Relaxed structures: NaLa2TaO6

A uniaxial stress strained NaLa2TaO6 along [100]. Positive strain is tensile. The atoms and the rest of the lattice relaxed, so that the only stress is the imposed one.

NaLa2TaO6 (P21/c), +1% uniaxial strain along [100], relaxed in r2SCAN:
{"group": "P2_1/c", "cell": {"a": 5.749, "b": 5.952, "c": 9.896, "beta": 124.66}, "sites": [["La", "4e", 0.2304, 0.5571, 0.2453], ["Na", "2a", 0, 0, 0], ["O", "4e", 0.1652, 0.6758, 0.9483], ["O", "4e", 0.2624, 0.2219, 0.9309], ["O", "4e", 0.3888, 0.5518, 0.7716], ["Ta", "2d", 0.5, 0, 0.5]]}

NaLa2TaO6 (P21/c), +1% uniaxial strain along [100], relaxed in PBEsol:
{"group": "P2_1/c", "cell": {"a": 5.714, "b": 5.934, "c": 9.837, "beta": 124.48}, "sites": [["La", "4e", 0.227, 0.5588, 0.2441], ["Na", "2a", 0, 0, 0], ["O", "4e", 0.1637, 0.6766, 0.9475], ["O", "4e", 0.2573, 0.2231, 0.9264], ["O", "4e", 0.3944, 0.556, 0.7722], ["Ta", "2d", 0.5, 0, 0.5]]}

NaLa2TaO6 (P21/c), +2% uniaxial strain along [100], relaxed in r2SCAN:
{"group": "P2_1/c", "cell": {"a": 5.806, "b": 5.931, "c": 9.91, "beta": 124.99}, "sites": [["La", "4e", 0.2318, 0.5558, 0.2452], ["Na", "2a", 0, 0, 0], ["O", "4e", 0.1667, 0.6759, 0.9476], ["O", "4e", 0.264, 0.2208, 0.9316], ["O", "4e", 0.3889, 0.5513, 0.7713], ["Ta", "2d", 0.5, 0, 0.5]]}

NaLa2TaO6 (P21/c), +2% uniaxial strain along [100], relaxed in PBEsol:
{"group": "P2_1/c", "cell": {"a": 5.77, "b": 5.912, "c": 9.851, "beta": 124.81}, "sites": [["La", "4e", 0.2281, 0.5576, 0.2439], ["Na", "2a", 0, 0, 0], ["O", "4e", 0.1653, 0.6769, 0.9467], ["O", "4e", 0.2583, 0.2222, 0.9269], ["O", "4e", 0.3948, 0.5555, 0.772], ["Ta", "2d", 0.5, 0, 0.5]]}

NaLa2TaO6 (P21/c), +3% uniaxial strain along [100], relaxed in r2SCAN:
{"group": "P2_1/c", "cell": {"a": 5.863, "b": 5.911, "c": 9.925, "beta": 125.34}, "sites": [["La", "4e", 0.2337, 0.5544, 0.2453], ["Na", "2a", 0, 0, 0], ["O", "4e", 0.1678, 0.6756, 0.9469], ["O", "4e", 0.2666, 0.2192, 0.9328], ["O", "4e", 0.3884, 0.5505, 0.7708], ["Ta", "2d", 0.5, 0, 0.5]]}

NaLa2TaO6 (P21/c), +3% uniaxial strain along [100], relaxed in PBEsol:
{"group": "P2_1/c", "cell": {"a": 5.827, "b": 5.893, "c": 9.864, "beta": 125.17}, "sites": [["La", "4e", 0.2299, 0.5562, 0.244], ["Na", "2a", 0, 0, 0], ["O", "4e", 0.1666, 0.6768, 0.946], ["O", "4e", 0.2606, 0.2208, 0.9279], ["O", "4e", 0.3944, 0.5549, 0.7715], ["Ta", "2d", 0.5, 0, 0.5]]}

NaLa2TaO6 (P21/c), +3% uniaxial strain along [100], other dimensions held, relaxed in r2SCAN:
{"group": "P2_1/c", "cell": {"a": 5.863, "b": 5.974, "c": 9.978, "beta": 125.11}, "sites": [["La", "4e", 0.2316, 0.5555, 0.2446], ["Na", "2a", 0, 0, 0], ["O", "4e", 0.1676, 0.6735, 0.9475], ["O", "4e", 0.265, 0.2219, 0.9292], ["O", "4e", 0.3927, 0.5549, 0.773], ["Ta", "2d", 0.5, 0, 0.5]]}

NaLa2TaO6 (P21/c), +3% uniaxial strain along [100], other dimensions held, relaxed in PBEsol:
{"group": "P2_1/c", "cell": {"a": 5.827, "b": 5.957, "c": 9.917, "beta": 124.93}, "sites": [["La", "4e", 0.2275, 0.557, 0.2431], ["Na", "2a", 0, 0, 0], ["O", "4e", 0.1667, 0.6748, 0.9469], ["O", "4e", 0.2583, 0.2239, 0.9239], ["O", "4e", 0.399, 0.5596, 0.7739], ["Ta", "2d", 0.5, 0, 0.5]]}
